Relaxed structures: Sc4C2SSe

In Sc4C2SSe, a fraction x of the Se atoms was replaced by Te. Every composition used one cell of 16 atoms with 2 of these sites, and the atoms and the lattice relaxed.

Sc4C2SSe (Amm2), relaxed in r2SCAN:
{"group": "Amm2", "cell": {"a": 12.113, "b": 3.477, "c": 6.023}, "sites": [["C", "4c", 0.2546, 0, 0.6667], ["S", "2b", 0.5, 0, 0.3333], ["Sc", "4c", 0.1548, 0, 0.3333], ["Sc", "4c", 0.3553, 0, 0], ["Se", "2a", 0, 0, 0.0001]]}

Sc4C2SSe (Amm2), relaxed in PBEsol:
{"group": "Amm2", "cell": {"a": 12.021, "b": 3.436, "c": 5.949}, "sites": [["C", "4c", 0.2548, 0, 0.3333], ["S", "2b", 0.5, 0, 0.6666], ["Sc", "4c", 0.1551, 0, 0.6667], ["Sc", "4c", 0.3562, 0, 0.0001], ["Se", "2a", 0, 0, 0]]}

Sc4C2SSe (started in Amm2), relaxed in HSE06:
{"group": "P-6m2", "cell": {"a": 3.469, "c": 12.094}, "sites": [["C", "2h", "1/3", "2/3", 0.2546], ["S", "1b", 0, 0, 0.5], ["Sc", "2g", 0, 0, 0.155], ["Sc", "2i", "2/3", "1/3", 0.3548], ["Se", "1e", "2/3", "1/3", 0]]}

Sc8C4S2TeSe (Imm2), relaxed in HSE06:
{"group": "Imm2", "cell": {"a": 3.484, "b": 24.607, "c": 6.052}, "sites": [["C", "4d", 0, 0.1297, 0.3348], ["C", "4d", 0, 0.3705, 0.3318], ["S", "4d", 0, 0.2503, 0.6668], ["Sc", "4d", 0, 0.0804, 0.6601], ["Sc", "4d", 0, 0.1785, 0.997], ["Sc", "4d", 0, 0.3206, 0.0029], ["Sc", "4d", 0, 0.4178, 0.6736], ["Se", "2b", 0, 0.5, 0.999], ["Te", "2a", 0, 0, 0.0005]]}

Sc4C2STe (Amm2), relaxed in r2SCAN:
{"group": "Amm2", "cell": {"a": 12.597, "b": 3.504, "c": 6.068}, "sites": [["C", "4c", 0.264, 0, 0.3333], ["S", "2b", 0.5, 0, 0.6666], ["Sc", "4c", 0.172, 0, 0.6666], ["Sc", "4c", 0.3623, 0, 0], ["Te", "2a", 0, 0, 0.0003]]}

Sc4C2STe (Amm2), relaxed in PBEsol:
{"group": "Amm2", "cell": {"a": 12.531, "b": 3.456, "c": 5.987}, "sites": [["C", "4c", 0.2645, 0, 0.6666], ["S", "2b", 0.5, 0, 0.3332], ["Sc", "4c", 0.1732, 0, 0.3333], ["Sc", "4c", 0.3634, 0, 0], ["Te", "2a", 0, 0, 0.0003]]}

Sc4C2STe (Amm2), relaxed in HSE06:
{"group": "Amm2", "cell": {"a": 12.556, "b": 3.498, "c": 6.053}, "sites": [["C", "4c", 0.2638, 0, 0.3333], ["S", "2b", 0.5, 0, 0.6665], ["Sc", "4c", 0.1714, 0, 0.6665], ["Sc", "4c", 0.3616, 0, 0], ["Te", "2a", 0, 0, 0.0006]]}
